Relaxed structures: ZnTe

In ZnTe, one Zn atom in 16 was replaced by Be, C or Nb. All runs used one cell of 32 atoms, in which the atoms and the lattice relaxed.

Be substituting for Zn in ZnTe (F-43m), 1 in 16, relaxed in r2SCAN:
{"group": "I-43m", "cell": {"a": 12.17}, "sites": [["Be", "2a", 0, 0, 0], ["Te", "8c", 0.118, 0.118, 0.882], ["Te", "24g", 0.1245, 0.3739, 0.6261], ["Zn", "6b", 0, 0, 0.5], ["Zn", "24g", 0.0002, 0.2476, 0.2476]]}

Be substituting for Zn in ZnTe (F-43m), 1 in 16, relaxed in r2SCAN+D3(BJ):
{"group": "I-43m", "cell": {"a": 12.095}, "sites": [["Be", "2a", 0, 0, 0], ["Te", "8c", 0.1179, 0.1179, 0.1179], ["Te", "24g", 0.1245, 0.3739, 0.3739], ["Zn", "6b", 0, 0, 0.5], ["Zn", "24g", 0.0001, 0.2476, 0.7524]]}

C substituting for Zn in ZnTe (F-43m), 1 in 16, relaxed in r2SCAN:
{"group": "I-43m", "cell": {"a": 12.161}, "sites": [["C", "2a", 0, 0, 0], ["Te", "8c", 0.1165, 0.1165, 0.8835], ["Te", "24g", 0.1244, 0.3736, 0.6264], ["Zn", "6b", 0, 0, 0.5], ["Zn", "24g", 0.0005, 0.247, 0.247]]}

C substituting for Zn in ZnTe (F-43m), 1 in 16, relaxed in r2SCAN+D3(BJ):
{"group": "I-43m", "cell": {"a": 12.086}, "sites": [["C", "2a", 0, 0, 0], ["Te", "8c", 0.1165, 0.1165, 0.1165], ["Te", "24g", 0.1243, 0.3736, 0.3736], ["Zn", "6b", 0, 0, 0.5], ["Zn", "24g", 0.0004, 0.2469, 0.7531]]}
